Mn2SbPSe6 (R3)

The starting structure is that of MnPSe3 (R-3), with half of the P replaced by Sb in one ordered arrangement.

How was it computed?
rVV10: plane-wave DFT (our DFT code), gave the structure
r2SCAN: meta-GGA DFT (our DFT code), at the rVV10 geometry
LDA: plane-wave DFT (VASP), at the rVV10 geometry

Computing times, on virtual CPUs of a shared Intel Xeon (Granite Rapids) server
Method | k-points | One run
rVV10 (our DFT code) | 6×6×6 | 2.4 min on 6 CPUs
LDA (VASP) | 6×6×6 | not given
r2SCAN (our DFT code) | 6×6×6 | 2.4 min on 6 CPUs
One run is the wall time to compute the 10-atom cell from scratch, at fixed geometry with those k-points, plus any analysis of its bands, orbitals and charges, which differs between methods.

The density of states is a broadened average over interpolated bands, and can be 20% or more from the value at the Fermi level itself. The formation energy's elemental references include antiferromagnetic fcc Mn and orthorhombic P. Bulk Mn2SbPSe6 was computed with parallel spins. At its relaxed geometry under rVV10, the lower of two antiparallel starts ends within 15 meV per magnetic atom, so the true order is left open. The geometry comes from the rVV10 functional, which tends to make lattice constants too large, by up to about 3%.

Where are the atoms?
The crystal is trigonal, R3 (No. 146, hexagonal axes), with a = 6.559 Å, c = 19.551 Å. Its sites are P 3a (0, 0, 0.5414); Mn 3a (0, 0, 0.1741), 3a (0, 0, 0.8431); Se 9b (0.0117, 0.3384, 0.2541), 9b (0.3317, 0.2582, 0.0945); Sb 3a (0, 0, 0.3957).

What does the calculation predict?
Property | Method and value
Formation energy (eV/atom) | rVV10 gives −0.215
Spin moment per atom (μB) | rVV10 gives 0.80, r2SCAN gives 0.80, LDA gives 0.79
Volume per atom (Å³) | rVV10 gives 24.28
Density of states at E_F (states/eV per atom) | rVV10 gives 0.37, r2SCAN gives 0.29, LDA gives 0.51

It has no band gap in rVV10, and the states at the Fermi level are mainly Se p and Mn d.